Computed properties of BaCo3Cu2 (P6/mmm)

BaCo3Cu2 was derived from BaPt3Cu2 (P6/mmm) by replacing Pt by Co.

Method
Our DFT code relaxed the cell in r2SCAN, with our DFT code's soft PAW datasets, plane waves to 500 eV, Gaussian smearing of 0.1 eV. A copy was also relaxed with the hybrid HSE06 (our DFT code) and PBEsol (our DFT code).

Computing times, on virtual CPUs of a shared AMD EPYC server
Method | k-points | One run
r2SCAN (our DFT code) | 8×8×9 | 81 s on 1 CPU
PBEsol (our DFT code) | 8×8×9 | 45 s on 1 CPU
TM (VASP) | 8×8×9 | not given
r2SCAN (our DFT code, second run) | 8×8×9 | 51 s on 1 CPU
HSE06 (our DFT code) | 7×7×7 | 66 s on 8 CPUs
HSEsol (our DFT code) | 7×7×7 | 55 s on 8 CPUs
One run is the wall time to compute the 6-atom cell from scratch, at fixed geometry with those k-points, plus any analysis of its bands, orbitals and charges, which differs between methods.

r2SCAN tends to overstate a metal's moments. HSE06 tends to make a metal's bands too wide and its moments too large, so a GGA is often nearer to measurement. Bulk BaCo3Cu2 was computed with parallel spins. At its relaxed geometry under PBEsol, the lower of two antiparallel starts ends within 15 meV per magnetic atom, so the true order is left open.

Properties
Formation energy (eV/atom): r2SCAN gives 0.289, HSE06 gives 0.081, PBEsol gives 0.302
Spin moment per atom (μB): r2SCAN gives 0.75, HSE06 gives 0.80, PBEsol gives 0.66
Volume per atom (Å³): r2SCAN gives 16.00, HSE06 gives 17.20, PBEsol gives 14.98
Bulk modulus (GPa): r2SCAN gives 89, HSE06 gives 65, PBEsol gives 112

It has no band gap in r2SCAN, and the states at the Fermi level are mainly Co d. It has none in HSE06 or HSEsol either.

Stability
At 0 K, PBEsol finds no imaginary vibration at the zone centre, though the machine-learned potential MACE-MPA-0 finds it unstable, with imaginary vibration in a supercell of 48 atoms (down to 25i cm⁻¹). In r2SCAN it is unstable against its elements.

Structure
The crystal is hexagonal (P6/mmm). Its primitive cell in POSCAR format:
BaCo3Cu2
1.0
0 4.4423 2.5647
0 -4.4423 2.5647
4.2124 0 0
Cu Ba Co
2 1 3
Direct
0.3333 0.6667 0
0.6667 0.3333 0
0 0 0
0.5 0 0.5
0.5 0.5 0.5
0 0.5 0.5